Relaxed structures: Pb3Se2Te

The Se and Te atoms of Pb3Se2Te were arranged in different patterns on the sites that they share. All patterns used one cell of 12 atoms with 6 of these sites, and the atoms and the lattice relaxed.

Pb3Se2Te (C2/c), relaxed in LDA (CP2K):
{"group": "C2/c", "cell": {"a": 7.487, "b": 13.018, "c": 7.503, "beta": 109.55}, "sites": [["Pb", "4d", 0.25, 0.25, 0.5], ["Pb", "8f", 0.2333, 0.089, 0.9986], ["Se", "4e", 0, 0.085, 0.25], ["Se", "4e", 0, 0.2566, 0.75], ["Te", "4e", 0, 0.4223, 0.25]]}

Pb3Se2Te (C2/m), Immm order, relaxed in r2SCAN (VASP):
{"group": "C2/m", "cell": {"a": 7.73, "b": 13.355, "c": 4.449, "beta": 125.13}, "sites": [["Pb", "2b", 0, 0.5, 0], ["Pb", "4g", 0, 0.1768, 0], ["Se", "4h", 0, 0.3362, 0.5], ["Te", "2c", 0, 0, 0.5]]}

Pb3Se2Te (C2/m), Immm order, relaxed in LDA (CP2K):
{"group": "C2/m", "cell": {"a": 7.512, "b": 12.977, "c": 4.326, "beta": 125.13}, "sites": [["Pb", "2a", 0, 0, 0], ["Pb", "4g", 0, 0.323, 0], ["Se", "4h", 0, 0.1632, 0.5], ["Te", "2d", 0, 0.5, 0.5]]}

Pb3Se2Te (C2/m), C2/m order, relaxed in r2SCAN (VASP):
{"group": "C2/m", "cell": {"a": 7.713, "b": 13.372, "c": 7.714, "beta": 109.54}, "sites": [["Pb", "4i", 0.2358, 0.5, 0.742], ["Pb", "8j", 0.249, 0.3383, 0.2618], ["Se", "2b", 0, 0.5, 0], ["Se", "2c", 0, 0, 0.5], ["Se", "4h", 0, 0.3284, 0.5], ["Te", "4g", 0, 0.1656, 0]]}

Pb3Se2Te (C2/m), C2/m order, relaxed in PBEsol (GPAW):
{"group": "C2/m", "cell": {"a": 7.6, "b": 13.179, "c": 7.602, "beta": 109.56}, "sites": [["Pb", "4i", 0.2354, 0.5, 0.7397], ["Pb", "8j", 0.2485, 0.3383, 0.261], ["Se", "2b", 0, 0.5, 0], ["Se", "2c", 0, 0, 0.5], ["Se", "4h", 0, 0.3278, 0.5], ["Te", "4g", 0, 0.1653, 0]]}

Pb3Se2Te (C2/m), C2/m order, relaxed in LDA (CP2K):
{"group": "C2/m", "cell": {"a": 7.496, "b": 13.001, "c": 7.499, "beta": 109.56}, "sites": [["Pb", "4i", 0.2351, 0.5, 0.2395], ["Pb", "8j", 0.2484, 0.3385, 0.7614], ["Se", "2a", 0, 0, 0], ["Se", "2d", 0, 0.5, 0.5], ["Se", "4g", 0, 0.3276, 0], ["Te", "4h", 0, 0.1653, 0.5]]}
